Computed properties of NbW3Se3STe4 (Pm)

NbW3Se3STe4 was derived from NbW3Se4Te4 (Pm; itself made from WSe2 by substitution) by replacing 25% of the Se by S in an ordered pattern.

Structure relaxed by PBE+D3(BJ) in the program VASP.

Computing times, on virtual CPUs of a shared server
Method | k-points | One run
PBE+D3(BJ) (VASP) | 5×9×2 | 3.3 min on 2 CPUs
One run is the wall time to compute the 12-atom cell from scratch, at fixed geometry with those k-points, plus any analysis of its bands, orbitals and charges, which differs between methods.

The density of states is a broadened average over interpolated bands, and can be 20% or more from the value at the Fermi level itself. The orbitals' densities at the program's own Fermi level add up to more than the PBE+D3(BJ) density of states. Two such values in three are over 10% too low, and some by half. The formation energy's elemental references include the S8 molecule.

data_NbW3Se3STe4
_symmetry_space_group_name_H-M 'Pm'
_symmetry_Int_Tables_number 6
_cell_length_a 5.86
_cell_length_b 3.399
_cell_length_c 13.25
_cell_angle_alpha 90
_cell_angle_beta 91.1
_cell_angle_gamma 90
loop_
_atom_site_label
_atom_site_fract_x
_atom_site_fract_y
_atom_site_fract_z
S1 0.3147 0 0.1265
Se1 0.8159 0.5 0.1123
Se2 0.6777 0 0.6306
Se3 0.688 0 0.8795
Nb1 0.3432 0 0.7558
Te1 0.1683 0.5 0.6102
Te2 0.3283 0 0.38
Te3 0.1814 0.5 0.9017
Te4 0.8252 0.5 0.3771
W1 0.1577 0.5 0.2361
W2 0.6505 0 0.2345
W3 0.8492 0.5 0.7558

Property | PBE+D3(BJ)
Formation energy (eV/atom) | −0.402
Volume per atom (Å³) | 21.99
Density of states within 0.4 eV of E_F (states/eV per atom) | 0.31

It has no band gap in PBE+D3(BJ), and the states at the Fermi level are mainly W d and Nb d. Local-orbital optB88-vdW in the program CP2K disagrees on the volume per atom, giving 24.26 Å³.

Its PBE+D3(BJ) energy of mixing from NbW3Se4Te4 and NbW3S4Te4 in the Pm structure is +3 meV/atom.